Relaxed structures: GeSi2

Biaxial strain was applied to GeSi2 in the (0001) plane. Positive strain is tensile. Indices refer to the conventional cell of the ordered crystal (P-3m1). On the cubic axes of the simpler crystal in which Si and Ge aren't told apart, (0001) is of the type {111}. The atoms and the rest of the lattice relaxed, so that the only stress is the imposed one.

GeSi2 (P-3m1), relaxed in PBEsol (VASP):
{"group": "P-3m1", "cell": {"a": 3.895, "c": 9.522}, "sites": [["Ge", "2c", 0, 0, 0.3712], ["Si", "2d", "1/3", "2/3", 0.7132], ["Si", "2d", "1/3", "2/3", 0.96]]}

GeSi2 (P-3m1), relaxed in r2SCAN (GPAW):
{"group": "P-3m1", "cell": {"a": 3.907, "c": 9.55}, "sites": [["Ge", "2c", 0, 0, 0.3713], ["Si", "2d", "1/3", "2/3", 0.7133], ["Si", "2d", "1/3", "2/3", 0.9599]]}

GeSi2 (P-3m1), relaxed in LDA (CP2K):
{"group": "P-3m1", "cell": {"a": 3.857, "c": 9.429}, "sites": [["Ge", "2c", 0, 0, 0.3716], ["Si", "2d", "1/3", "2/3", 0.7126], ["Si", "2d", "1/3", "2/3", 0.9597]]}

GeSi2 (P-3m1), -2% biaxial strain in the (0001) plane, relaxed in PBEsol (VASP):
{"group": "P-3m1", "cell": {"a": 3.817, "c": 9.607}, "sites": [["Ge", "2c", 0, 0, 0.3727], ["Si", "2d", "1/3", "2/3", 0.7144], ["Si", "2d", "1/3", "2/3", 0.9587]]}

GeSi2 (P-3m1), -2% biaxial strain in the (0001) plane, relaxed in r2SCAN (GPAW):
{"group": "P-3m1", "cell": {"a": 3.828, "c": 9.628}, "sites": [["Ge", "2c", 0, 0, 0.3727], ["Si", "2d", "1/3", "2/3", 0.7143], ["Si", "2d", "1/3", "2/3", 0.9587]]}

GeSi2 (P-3m1), -2% biaxial strain in the (0001) plane, relaxed in LDA (CP2K):
{"group": "P-3m1", "cell": {"a": 3.78, "c": 9.508}, "sites": [["Ge", "2c", 0, 0, 0.373], ["Si", "2d", "1/3", "2/3", 0.7137], ["Si", "2d", "1/3", "2/3", 0.9585]]}

GeSi2 (P-3m1), -1% biaxial strain in the (0001) plane, relaxed in PBEsol (VASP):
{"group": "P-3m1", "cell": {"a": 3.856, "c": 9.563}, "sites": [["Ge", "2c", 0, 0, 0.3719], ["Si", "2d", "1/3", "2/3", 0.7138], ["Si", "2d", "1/3", "2/3", 0.9594]]}

GeSi2 (P-3m1), -1% biaxial strain in the (0001) plane, relaxed in r2SCAN (GPAW):
{"group": "P-3m1", "cell": {"a": 3.868, "c": 9.588}, "sites": [["Ge", "2c", 0, 0, 0.372], ["Si", "2d", "1/3", "2/3", 0.7138], ["Si", "2d", "1/3", "2/3", 0.9593]]}

GeSi2 (P-3m1), -1% biaxial strain in the (0001) plane, relaxed in LDA (CP2K):
{"group": "P-3m1", "cell": {"a": 3.818, "c": 9.468}, "sites": [["Ge", "2c", 0, 0, 0.3723], ["Si", "2d", "1/3", "2/3", 0.7132], ["Si", "2d", "1/3", "2/3", 0.9591]]}

GeSi2 (P-3m1), +1% biaxial strain in the (0001) plane, relaxed in PBEsol (VASP):
{"group": "P-3m1", "cell": {"a": 3.934, "c": 9.484}, "sites": [["Ge", "2c", 0, 0, 0.3705], ["Si", "2d", "1/3", "2/3", 0.7127], ["Si", "2d", "1/3", "2/3", 0.9606]]}

GeSi2 (P-3m1), +1% biaxial strain in the (0001) plane, relaxed in r2SCAN (GPAW):
{"group": "P-3m1", "cell": {"a": 3.946, "c": 9.515}, "sites": [["Ge", "2c", 0, 0, 0.3707], ["Si", "2d", "1/3", "2/3", 0.7128], ["Si", "2d", "1/3", "2/3", 0.9605]]}

GeSi2 (P-3m1), +1% biaxial strain in the (0001) plane, relaxed in LDA (CP2K):
{"group": "P-3m1", "cell": {"a": 3.895, "c": 9.393}, "sites": [["Ge", "2c", 0, 0, 0.3709], ["Si", "2d", "1/3", "2/3", 0.7122], ["Si", "2d", "1/3", "2/3", 0.9603]]}

GeSi2 (P-3m1), +2% biaxial strain in the (0001) plane, relaxed in PBEsol (VASP):
{"group": "P-3m1", "cell": {"a": 3.973, "c": 9.447}, "sites": [["Ge", "2c", 0, 0, 0.3698], ["Si", "2d", "1/3", "2/3", 0.7122], ["Si", "2d", "1/3", "2/3", 0.9612]]}

GeSi2 (P-3m1), +2% biaxial strain in the (0001) plane, relaxed in PBE (GPAW):
{"group": "P-3m1", "cell": {"a": 4.017, "c": 9.557}, "sites": [["Ge", "2c", 0, 0, 0.3694], ["Si", "2d", "1/3", "2/3", 0.7134], ["Si", "2d", "1/3", "2/3", 0.9613]]}

GeSi2 (P-3m1), +2% biaxial strain in the (0001) plane, relaxed in r2SCAN (GPAW):
{"group": "P-3m1", "cell": {"a": 3.985, "c": 9.481}, "sites": [["Ge", "2c", 0, 0, 0.3701], ["Si", "2d", "1/3", "2/3", 0.7123], ["Si", "2d", "1/3", "2/3", 0.9609]]}

GeSi2 (P-3m1), +2% biaxial strain in the (0001) plane, relaxed in LDA (CP2K):
{"group": "P-3m1", "cell": {"a": 3.934, "c": 9.358}, "sites": [["Ge", "2c", 0, 0, 0.3703], ["Si", "2d", "1/3", "2/3", 0.7117], ["Si", "2d", "1/3", "2/3", 0.9609]]}

GeSi2 (P-3m1), +2% biaxial strain in the (0001) plane, other dimensions held, relaxed in PBEsol (VASP):
{"group": "P-3m1", "cell": {"a": 3.973, "c": 9.522}, "sites": [["Ge", "2c", 0, 0, 0.3702], ["Si", "2d", "1/3", "2/3", 0.7126], ["Si", "2d", "1/3", "2/3", 0.9608]]}

GeSi2 (P-3m1), +2% biaxial strain in the (0001) plane, other dimensions held, relaxed in r2SCAN (GPAW):
{"group": "P-3m1", "cell": {"a": 3.985, "c": 9.551}, "sites": [["Ge", "2c", 0, 0, 0.3704], ["Si", "2d", "1/3", "2/3", 0.7126], ["Si", "2d", "1/3", "2/3", 0.9606]]}

GeSi2 (P-3m1), +2% biaxial strain in the (0001) plane, other dimensions held, relaxed in LDA (CP2K):
{"group": "P-3m1", "cell": {"a": 3.934, "c": 9.429}, "sites": [["Ge", "2c", 0, 0, 0.3706], ["Si", "2d", "1/3", "2/3", 0.712], ["Si", "2d", "1/3", "2/3", 0.9605]]}
